Crystal record: PtAgRu3 (R3m)

PtAgRu3 was built from PtAgCu3 (R3m; itself made from Cu by substitution) by replacing Cu by Ru.

How was it computed?
PBE: plane-wave DFT (Quantum ESPRESSO), gave the structure
PET-OMAD-S: machine-learned potential, relaxed for itself
LDA: plane-wave DFT (VASP), relaxed for itself

Computing times, on virtual CPUs of a shared server
Method | k-points | One run
PBE (Quantum ESPRESSO) | 15×15×15 | 4.6 min on 16 CPUs
LDA (VASP) | 15×15×15 | not given
r2SCAN+rVV10 (VASP) | 15×15×15 | not given
PET-OMAD-S | n/a | under 1 s on 1 CPU
One run is the wall time to compute the 5-atom cell from scratch, at fixed geometry with those k-points, plus any analysis of its bands, orbitals and charges, which differs between methods.

The density of states is a broadened average over interpolated bands, and can be 20% or more from the value at the Fermi level itself.

Where are the atoms?
The crystal is trigonal, R3m (No. 160, hexagonal axes), with a = 2.742 Å, c = 34.333 Å. Its sites are Ru 3a (0, 0, 0.9946), 3a (0, 0, 0.6022), 3a (0, 0, 0.8031); Ag 3a (0, 0, 0.3996); Pt 3a (0, 0, 0.2006).

What does the calculation predict?
Property | PBE | PET-OMAD-S | LDA
Formation energy (eV/atom) | 0.226 | 0.234 | 0.222
Volume per atom (Å³) | 14.90 | 14.30 | 14.07
Bulk modulus (GPa) | n/a | 240 | n/a
Density of states at E_F (states/eV per atom) | 1.12 | n/a | 1.03

It has no band gap in PBE, and the states at the Fermi level are mainly Ru d.

What is known of its stability?
At 0 K, PET-OMAD-S finds no imaginary vibration in a supercell of 80 atoms. In PBE it is unstable against its elements.